Relaxed structures: InAl4P3As2

One point defect at a time was put into InAl4P3As2: P vacancy (next to 3 Al and 1 In); Al-on-As antisite (site 1 of 2); Al interstitial. The perfect cell has 30 atoms. Its lattice was held, and the atoms relaxed.

InAl4P3As2 (Cm), relaxed in r2SCAN (VASP):
{"group": "Cm", "cell": {"a": 6.904, "b": 3.986, "c": 16.455, "beta": 98.04}, "sites": [["Al", "2a", 0.0008, 0, 0.0028], ["Al", "2a", 0.1993, 0, 0.5975], ["Al", "2a", 0.2983, 0.5, 0.3953], ["Al", "2a", 0.4016, 0, 0.2045], ["As", "2a", 0.1488, 0, 0.4467], ["As", "2a", 0.3511, 0, 0.0538], ["In", "2a", 0.0996, 0.5, 0.7991], ["P", "2a", 0.0475, 0.5, 0.6421], ["P", "2a", 0.2501, 0.5, 0.2498], ["P", "2a", 0.4528, 0.5, 0.8585]]}

A neutral P vacancy (next to 3 Al and 1 In) in InAl4P3As2 (Cm), 30-atom cell, spin-polarized, relaxed in r2SCAN (VASP):
29
Lattice="5.9788 -3.4519 0 5.9788 3.4519 0 -1.9929 1.1506 16.2935" pbc="T T T"
Al 8.025 -0.031 0.047
Al 3.989 0.061 0.045
Al 5.928 3.419 0.045
P 8.134 -0.094 2.421
P 3.995 0.173 2.419
P 5.833 3.358 2.419
In 2.002 -1.155 3.133
In 5.987 -1.156 3.133
In 4 2.293 4.001
P 5.967 -1.151 5.715
P 1.987 -1.14 5.715
Al 3.968 -2.226 6.438
Al 1.919 1.129 6.438
Al 6.019 1.127 6.417
As 9.961 1.117 8.912
As 2.02 1.171 8.912
As 5.956 1.164 8.901
Al 0.012 0.004 9.786
Al 3.989 -0.012 9.786
Al 7.957 0.009 9.806
P 0.006 0.003 12.179
P 3.986 -0.007 12.179
P 7.967 0.003 12.206
Al 5.971 -1.156 12.98
Al 1.994 -1.141 12.98
Al 3.995 2.296 12.967
As 5.948 -1.171 15.46
As 1.995 -1.114 15.46
As 4.02 2.282 15.451

A neutral P vacancy (next to 3 Al and 1 In) in InAl4P3As2 (Cm), 30-atom cell, spin-polarized, relaxed in PBE (VASP):
29
Lattice="6.0276 -3.4801 0 6.0276 3.4801 0 -2.0092 1.16 16.4242" pbc="T T T"
Al 4.022 0.063 0.048
Al 5.975 3.445 0.048
Al 8.093 -0.032 0.05
P 8.211 -0.101 2.442
P 4.03 0.182 2.438
P 5.876 3.379 2.438
In 2.021 -1.166 3.148
In 6.038 -1.167 3.148
In 4.038 2.309 4.051
P 6.014 -1.16 5.756
P 2.002 -1.149 5.756
Al 3.999 -2.236 6.49
Al 1.927 1.135 6.49
Al 6.063 1.14 6.458
As 10.041 1.126 8.987
As 2.037 1.181 8.987
As 6.003 1.174 8.97
Al 0.012 0.002 9.87
Al 4.022 -0.012 9.87
Al 8.019 0.01 9.891
P 0.006 0.003 12.279
P 4.019 -0.007 12.279
P 8.031 0.003 12.307
Al 6.019 -1.166 13.079
Al 2.01 -1.15 13.079
Al 4.028 2.314 13.065
As 5.995 -1.181 15.584
As 2.011 -1.121 15.584
As 4.054 2.299 15.574

A neutral Al-on-As antisite (site 1 of 2) in InAl4P3As2 (Cm), 30-atom cell, spin-polarized, relaxed in PBE (VASP) (doubtful):
30
Lattice="6.0276 -3.4801 0 6.0276 3.4801 0 -2.0092 1.16 16.4242" pbc="T T T"
Al 0.032 -0.018 0.039
Al 4.022 0.034 0.048
Al 8.009 -0.021 0.048
P 0.006 -0.004 2.382
P 4.016 0.026 2.39
P 8.013 -0.011 2.39
In 2.017 -1.165 3.339
In 6.007 -1.166 3.356
In 4.014 2.341 3.356
P 2.009 -1.16 5.896
P 6.019 -1.16 5.914
P 4.015 2.327 5.914
Al 4.011 -2.316 6.623
Al 2.006 1.156 6.611
Al 6.029 1.164 6.611
As 4.008 -2.314 9.079
As 2.013 1.141 9.069
As 6.046 1.166 9.069
Al -0.012 0.007 9.902
Al 4.042 0.011 9.899
Al 8.039 -0.026 9.899
P -0.017 0.01 12.268
P 4.048 0.012 12.263
P 8.041 -0.031 12.263
Al 2.02 -1.166 12.919
Al 6.032 -1.163 13.015
Al 4.023 2.317 13.015
Al 1.997 -1.153 15.411
As 6.026 -1.162 15.528
As 4.019 2.322 15.528

A neutral Al interstitial in InAl4P3As2 (Cm), 30-atom cell, relaxed in r2SCAN (VASP):
31
Lattice="5.9788 -3.4519 0 5.9788 3.4519 0 -1.9929 1.1506 16.2935" pbc="T T T"
Al 10.045 1.096 1.682
P 4.415 -0.166 2.212
P 7.955 0.358 2.219
P 5.758 3.126 2.252
In 6.498 -1.481 3.44
In 2.091 -0.638 3.443
In 3.551 2.017 3.456
P 2.08 -1.198 5.942
P 6.056 -1.201 5.954
P 4.071 2.262 5.958
Al 4.066 -2.347 6.619
Al 6.059 1.109 6.601
Al 2.073 1.106 6.673
As 6.038 1.119 9.048
As 2.06 1.115 9.099
As 10.019 1.112 9.061
Al 0.058 -0.03 9.865
Al 4.058 -0.046 9.867
Al 8.021 -0.028 9.871
P 0.065 -0.023 12.226
P 4.063 -0.044 12.223
P 8.02 -0.035 12.228
Al 2.057 -1.181 12.876
Al 4.045 2.268 12.874
Al 6.039 -1.182 12.974
As 4.034 2.27 15.283
As 2.051 -1.181 15.362
As 6.027 -1.177 15.441
Al 5.964 1.143 16.201
Al 2.085 1.171 16.198
Al 4.07 4.496 16.219

A neutral Al interstitial in InAl4P3As2 (Cm), 30-atom cell, relaxed in PBE (VASP):
31
Lattice="6.0276 -3.4801 0 6.0276 3.4801 0 -2.0092 1.16 16.4242" pbc="T T T"
Al 10.126 1.101 1.696
P 4.458 -0.165 2.226
P 8.006 0.367 2.238
P 5.808 3.139 2.275
In 6.542 -1.503 3.465
In 2.127 -0.649 3.472
In 3.58 2.047 3.486
P 2.102 -1.207 5.995
P 6.108 -1.209 6.005
P 4.109 2.284 6.013
Al 4.104 -2.364 6.677
Al 2.095 1.117 6.717
Al 6.112 1.119 6.654
As 6.089 1.129 9.122
As 10.101 1.122 9.138
As 2.077 1.124 9.167
Al 0.06 -0.029 9.948
Al 4.091 -0.044 9.95
Al 8.087 -0.031 9.954
P 0.065 -0.023 12.324
P 4.096 -0.043 12.321
P 8.084 -0.039 12.326
Al 2.073 -1.193 12.968
Al 4.077 2.286 12.974
Al 6.086 -1.193 13.075
As 4.061 2.289 15.405
As 2.064 -1.192 15.475
As 6.071 -1.185 15.564
Al 2.095 1.174 16.328
Al 6.012 1.156 16.332
Al 4.096 4.535 16.353
